Relaxed structures: SnSi2Ge3

The Si and Sn atoms of SnSi2Ge3 were arranged in different patterns on the sites that they share. All patterns used one cell of 12 atoms with 6 of these sites, and the atoms and the lattice relaxed.

SnSi2Ge3 (Cm), Imm2 order, relaxed in PBE (GPAW):
{"group": "Cm", "cell": {"a": 7.107, "b": 12.279, "c": 4.093, "beta": 125.15}, "sites": [["Ge", "2a", 0.2828, 0, 0.7828], ["Ge", "4b", 0.234, 0.3222, 0.734], ["Si", "4b", 0.4997, 0.169, 0.9997], ["Sn", "2a", 0.4997, 0.5, 0.9999]]}

SnSi2Ge3 (Cc), relaxed in PBE (GPAW):
{"group": "Cc", "cell": {"a": 7.092, "b": 12.306, "c": 7.083, "beta": 109.23}, "sites": [["Ge", "4a", 0.4414, 0.4037, 0.6079], ["Ge", "4a", 0.4472, 0.2377, 0.132], ["Ge", "4a", 0.478, 0.0814, 0.635], ["Si", "4a", 0.0804, 0.2551, 0.9999], ["Si", "4a", 0.0816, 0.4171, 0.5006], ["Sn", "4a", 0.0811, 0.0855, 0.5006]]}

SnSi2Ge3 (Cm), Cm order, relaxed in PBE (GPAW):
{"group": "Cm", "cell": {"a": 7.102, "b": 12.319, "c": 7.113, "beta": 109.39}, "sites": [["Ge", "2a", 0.1905, 0, 0.6361], ["Ge", "2a", 0.2066, 0.5, 0.1297], ["Ge", "4b", 0.2003, 0.1679, 0.1047], ["Ge", "4b", 0.2193, 0.3452, 0.6391], ["Si", "2a", 0.3293, 0, 0.9987], ["Si", "2a", 0.3307, 0.5, 0.5015], ["Si", "4b", 0.3316, 0.3364, 0.9997], ["Sn", "4b", 0.3299, 0.1682, 0.4995]]}
